Crystal record: ScPt7 (Fm-3m)

The starting structure is a calculated one from the Open Quantum Materials Database.

How was it computed?
r2SCAN: meta-GGA DFT (our DFT code), gave the structure
HSE06: hybrid DFT (our DFT code), relaxed for itself
PBEsol: plane-wave DFT (our DFT code), relaxed for itself

Computing times, on virtual CPUs of a shared AMD EPYC server
Method | k-points | One run
r2SCAN (our DFT code) | 9×9×9 | 44 s on 1 CPU
PBEsol (our DFT code) | 9×9×9 | 30 s on 1 CPU
SCAN (VASP) | 9×9×9 | not given
TM (VASP) | 9×9×9 | not given
HSE12+SOC (our DFT code) | 7×7×7 | 2.1 min on 16 CPUs
HSE06 (our DFT code) | 7×7×7 | 28 s on 8 CPUs
One run is the wall time to compute the 8-atom cell from scratch, at fixed geometry with those k-points, plus any analysis of its bands, orbitals and charges, which differs between methods.

The resistivity is only the part that phonons cause in a perfect, ordered crystal, by the Boltzmann equation with harmonic phonons and no thermal expansion. In tests, half of 74 compounds measured 1.1 to 2 times r2SCAN's value, or 1.2 to 2.1 times PBEsol's, in part from their defects. A quarter measured more, carbides often several times as much, and a few about a third less than was computed. Spin-orbit coupling is left out, and can matter with Pt: in tests with Ta, W, Re, Ir and Pt, leaving it out put the resistivity 4 to 36% low. HSE06 tends to make a metal's bands too wide and its moments too large, so a GGA is often nearer to measurement. The density of states is a broadened average over interpolated bands, and can be 20% or more from the value at the Fermi level itself.

Where are the atoms?
The crystal is cubic, Fm-3m (No. 225), with a = 7.922 Å. Its sites are Sc 4a (0, 0, 0); Pt 4b (0, 0, 1/2), 24d (0, 1/4, 1/4).

What does the calculation predict?
Property | r2SCAN | HSE06 | PBEsol
Formation energy (eV/atom) | −0.557 | −0.607 | −0.524
Volume per atom (Å³) | 15.54 | 15.44 | 15.25
Resistivity from phonons at 300 K (mean over directions), in μΩ cm | 13.5 | n/a | 11.7
Bulk modulus (GPa) | n/a | 241 | 256
Density of states at E_F (states/eV per atom) | 1.02 | 0.76 | 1.05

It has no band gap in r2SCAN, and the states at the Fermi level are mainly Pt d. It has none in HSE12+SOC or HSE06 either. The tight-binding model GFN1-xTB has no result, as it failed a test of convergence.

What is known of its stability?
At 0 K, r2SCAN finds no imaginary vibration in a supercell of 64 atoms.